Crystal record: Tl2DyCuCl6 (Fm-3m)

This crystal was derived from Cs2DyCuCl6 (Fm-3m) by replacing Cs by Tl.

How was it computed?
Structure relaxed by PBEsol in the program VASP. Also run on that structure: all-electron LDA (FLEUR). Relaxed separately: the machine-learned potential SevenNet-l3i5.

Computing times, on virtual CPUs of a shared Intel Xeon server
Method | k-points | One run
PBEsol (VASP) | 5×5×5 | not given
LDA (FLEUR) | 5×5×5 | 27 min on 2 CPUs
HSE06 (VASP) | 3×3×3 | not given
SevenNet-l3i5 | n/a | under 1 s on 1 CPU
One run is the wall time to compute the 10-atom cell from scratch, at fixed geometry with those k-points, plus any analysis of its bands, orbitals and charges, which differs between methods.

A machine-learned potential finds that this structure, once disturbed, distorts and gains at least 36 meV per atom. PBEsol often misses the gap of magnetic compounds like this one. PBEsol: Without U the 4f levels lie too near the Fermi level. LDA: The open 4f shell is treated as ordinary bands, which puts it at or too near the Fermi level, so gaps aren't realistic. The density of states is a broadened average over interpolated bands, and can be 20% or more from the value at the Fermi level itself. The spins were started parallel, and another order may lie lower.

Where are the atoms?
The crystal is cubic (Fm-3m). Its primitive cell in POSCAR format:
Tl2DyCuCl6
1.0
0 5.0419 5.0419
5.0419 0 5.0419
5.0419 5.0419 0
Cl Cu Tl Dy
6 1 2 1
Direct
0.7414 0.2586 0.2586
0.2586 0.2586 0.7414
0.2586 0.7414 0.7414
0.2586 0.7414 0.2586
0.7414 0.2586 0.7414
0.7414 0.7414 0.2586
0.5 0.5 0.5
0.75 0.75 0.75
0.25 0.25 0.25
0 0 0

What does the calculation predict?
Method | Formation energy (eV/atom) | Spin moment per atom (μB) | Volume per atom (Å³) | Density of states at E_F (states/eV per atom)
PBEsol | −1.358 | 0.50 | 25.63 | 0.76
SevenNet-l3i5 | −1.420 | n/a | 27.44 | n/a
LDA | n/a | 0.50 | n/a | 1.78

It has no band gap in PBEsol, and the states at the Fermi level are mainly Dy f.

What is known of its stability?
At 0 K, SevenNet-l3i5 finds it unstable, with imaginary vibration at the zone centre (down to 52i cm⁻¹).